Relaxed structures: Hf2ZrTiO8

In Hf2ZrTiO8, every Hf atom was replaced by Si or Ge. Each began in the structure of Hf2ZrTiO8, and the atoms and the lattice relaxed within its symmetry.

Hf2ZrTiO8 (Cmm2), relaxed in HSE06:
{"group": "Cmm2", "cell": {"a": 6.743, "b": 6.766, "c": 6.329}, "sites": [["Hf", "2a", 0, 0, 0.7506], ["Hf", "2b", 0, 0.5, 0.0047], ["O", "4d", 0.1941, 0.5, 0.7511], ["O", "4d", 0.2051, 0.5, 0.249], ["O", "4e", 0, 0.189, 0.4872], ["O", "4e", 0, 0.19, 0.0125], ["Ti", "2a", 0, 0, 0.25], ["Zr", "2b", 0, 0.5, 0.495]]}

Hf2ZrTiO8 (Cmm2), relaxed in PBEsol:
{"group": "Cmm2", "cell": {"a": 6.743, "b": 6.76, "c": 6.31}, "sites": [["Hf", "2a", 0, 0, 0.7507], ["Hf", "2b", 0, 0.5, 0.0043], ["O", "4d", 0.1949, 0.5, 0.7515], ["O", "4d", 0.2051, 0.5, 0.2486], ["O", "4e", 0, 0.1896, 0.4879], ["O", "4e", 0, 0.1908, 0.0119], ["Ti", "2a", 0, 0, 0.2499], ["Zr", "2b", 0, 0.5, 0.4953]]}

Si2ZrTiO8 (Cmm2), unstable to distortion according to a learned potential, relaxed in HSE06:
{"group": "Cmm2", "cell": {"a": 6.178, "b": 6.345, "c": 5.852}, "sites": [["O", "4d", 0.1903, 0.5, 0.2128], ["O", "4d", 0.2039, 0.5, 0.7795], ["O", "4e", 0, 0.1774, 0.5255], ["O", "4e", 0, 0.1986, 0.9869], ["Si", "2a", 0, 0, 0.762], ["Si", "2b", 0, 0.5, 0.9914], ["Ti", "2a", 0, 0, 0.2341], ["Zr", "2b", 0, 0.5, 0.5033]]}

Si2ZrTiO8 (Cmm2), unstable to distortion according to a learned potential, relaxed in PBEsol:
{"group": "Cmm2", "cell": {"a": 6.19, "b": 6.348, "c": 5.872}, "sites": [["O", "4d", 0.1906, 0.5, 0.2123], ["O", "4d", 0.2044, 0.5, 0.7783], ["O", "4e", 0, 0.1778, 0.5261], ["O", "4e", 0, 0.1996, 0.9877], ["Si", "2a", 0, 0, 0.7629], ["Si", "2b", 0, 0.5, 0.9906], ["Ti", "2a", 0, 0, 0.2362], ["Zr", "2b", 0, 0.5, 0.5014]]}

Si2ZrTiO8 (Cmm2), unstable to distortion according to a learned potential, relaxed in r2SCAN:
{"group": "Cmm2", "cell": {"a": 6.186, "b": 6.354, "c": 5.877}, "sites": [["O", "4d", 0.1902, 0.5, 0.2118], ["O", "4d", 0.2044, 0.5, 0.7795], ["O", "4e", 0, 0.1775, 0.5268], ["O", "4e", 0, 0.1994, 0.9866], ["Si", "2a", 0, 0, 0.7626], ["Si", "2b", 0, 0.5, 0.9908], ["Ti", "2a", 0, 0, 0.2348], ["Zr", "2b", 0, 0.5, 0.5024]]}

Ge2ZrTiO8 (Cmm2), relaxed in HSE06:
{"group": "Cmm2", "cell": {"a": 6.381, "b": 6.491, "c": 6.017}, "sites": [["Ge", "2a", 0, 0, 0.7587], ["Ge", "2b", 0, 0.5, 0.9963], ["O", "4d", 0.1962, 0.5, 0.2266], ["O", "4d", 0.2022, 0.5, 0.7688], ["O", "4e", 0, 0.1812, 0.5101], ["O", "4e", 0, 0.1976, 0.997], ["Ti", "2a", 0, 0, 0.2393], ["Zr", "2b", 0, 0.5, 0.5006]]}

Ge2ZrTiO8 (Cmm2), relaxed in r2SCAN:
{"group": "Cmm2", "cell": {"a": 6.39, "b": 6.502, "c": 6.04}, "sites": [["Ge", "2a", 0, 0, 0.7592], ["Ge", "2b", 0, 0.5, 0.9959], ["O", "4d", 0.1961, 0.5, 0.2259], ["O", "4d", 0.2027, 0.5, 0.7688], ["O", "4e", 0, 0.1813, 0.511], ["O", "4e", 0, 0.1984, 0.9968], ["Ti", "2a", 0, 0, 0.2398], ["Zr", "2b", 0, 0.5, 0.5001]]}

Ge2ZrTiO8 (Cmm2), held on the lattice of Hf2ZrTiO8, relaxed in HSE06:
{"group": "Cmm2", "cell": {"a": 6.743, "b": 6.766, "c": 6.329}, "sites": [["Ge", "2a", 0, 0, 0.7434], ["Ge", "2b", 0, 0.5, 0.0009], ["O", "4d", 0.1899, 0.5, 0.2273], ["O", "4d", 0.1928, 0.5, 0.7734], ["O", "4e", 0, 0.1831, 0.5197], ["O", "4e", 0, 0.1861, 0.9971], ["Ti", "2a", 0, 0, 0.2138], ["Zr", "2b", 0, 0.5, 0.5068]]}

Ge2ZrTiO8 (Cmm2), held on the lattice of Hf2ZrTiO8, relaxed in PBEsol:
{"group": "Cmm2", "cell": {"a": 6.743, "b": 6.76, "c": 6.31}, "sites": [["Ge", "2a", 0, 0, 0.7468], ["Ge", "2b", 0, 0.5, 0.0006], ["O", "4d", 0.1911, 0.5, 0.2298], ["O", "4d", 0.1944, 0.5, 0.7697], ["O", "4e", 0, 0.182, 0.5135], ["O", "4e", 0, 0.1885, 0.9995], ["Ti", "2a", 0, 0, 0.2242], ["Zr", "2b", 0, 0.5, 0.5034]]}

Ge2ZrTiO8 (Cmm2), held on the lattice of Hf2ZrTiO8, relaxed in r2SCAN:
{"group": "Cmm2", "cell": {"a": 6.754, "b": 6.776, "c": 6.336}, "sites": [["Ge", "2a", 0, 0, 0.745], ["Ge", "2b", 0, 0.5, 0.0004], ["O", "4d", 0.1903, 0.5, 0.2275], ["O", "4d", 0.194, 0.5, 0.7725], ["O", "4e", 0, 0.1825, 0.5181], ["O", "4e", 0, 0.1878, 0.9974], ["Ti", "2a", 0, 0, 0.2181], ["Zr", "2b", 0, 0.5, 0.5054]]}
